Relaxed structures: ErPd2Si2

In ErPd2Si2, one Er atom in 5 was replaced by Ca or Hf. All runs used one cell of 25 atoms, in which the atoms and the lattice relaxed.

Ca substituting for Er in ErPd2Si2 (I4/mmm), 1 in 5, spin-polarized, relaxed in PBEsol (our DFT code):
{"group": "I4/m", "cell": {"a": 9.198, "c": 9.881}, "sites": [["Ca", "2a", 0, 0, 0], ["Er", "8h", 0.101, 0.2993, 0.5], ["Pd", "4d", 0, 0.5, 0.25], ["Pd", "16i", 0.1002, 0.8001, 0.2491], ["Si", "4e", 0, 0, 0.3823], ["Si", "16i", 0.1008, 0.302, 0.118]]}

Ca substituting for Er in ErPd2Si2 (I4/mmm), 1 in 5, spin-polarized, relaxed in r2SCAN (VASP):
{"group": "I4/m", "cell": {"a": 9.262, "c": 9.883}, "sites": [["Ca", "2a", 0, 0, 0], ["Er", "8h", 0.1016, 0.2988, 0.5], ["Pd", "4d", 0, 0.5, 0.25], ["Pd", "16i", 0.1003, 0.7997, 0.2492], ["Si", "4e", 0, 0, 0.383], ["Si", "16i", 0.1009, 0.3024, 0.1174]]}
